Monoclinic CoNi3Ag2Sb8 from first principles

CoNi3Ag2Sb8 was derived from Co2AgSn4 (R-3m) by replacing Sn by Sb, then replacing 75% of the Co by Ni in an ordered pattern.

How was it computed?
We optimised the atoms and lattice with plane-wave PBEsol in our DFT code, keeping the symmetry.

Computing times, on virtual CPUs of a shared AMD EPYC server
Method | k-points | One run
PBEsol (our DFT code) | 8×5×8 | 2.9 min on 2 CPUs
r2SCAN (VASP) | 8×5×8 | not given
One run is the wall time to compute the 14-atom cell from scratch, at fixed geometry with those k-points, plus any analysis of its bands, orbitals and charges, which differs between methods.

The properties listed below are for a state with no moment on Co or Ni. The density of states is a broadened average over interpolated bands, and can be 20% or more from the value at the Fermi level itself.

Where are the atoms?
The crystal is monoclinic (Cm). Its primitive cell in fractional coordinates:
a, b, c = 4.073, 7.06, 10.325 Å; α, β, γ = 96.69°, 101.37°, 90°
Ni 0.138 0.0469 0.276
Ni 0.6348 0.5464 0.2695
Ni 0.3649 0.4532 0.7298
Co 0.8612 0.9532 0.7225
Ag 0.9998 0.9988 0.9996
Ag 0.4992 0.5009 0.9984
Sb 0.3097 0.1019 0.6194
Sb 0.8109 0.6025 0.6217
Sb 0.1909 0.4006 0.3817
Sb 0.6918 0.8957 0.3835
Sb 0.0824 0.6958 0.1647
Sb 0.5835 0.1944 0.167
Sb 0.4156 0.809 0.8312
Sb 0.9174 0.3006 0.8349

What does the calculation predict?
Method | Formation energy (eV/atom) | Volume per atom (Å³) | Density of states within 0.4 eV of E_F (states/eV per atom)
PBEsol | −0.086 | 20.64 | 0.47

It has no band gap in PBEsol. The hybrid HSE06 in our DFT code has no result, as its relaxation didn't settle in 14 steps. The machine-learned potential MACE-MPA-0 has no result, as it relaxes the crystal to another structure.

What is known of its stability?
Its PBEsol energy of mixing from Co2AgSb4 and Ni2AgSb4 in the R-3m structure is +9 meV/atom.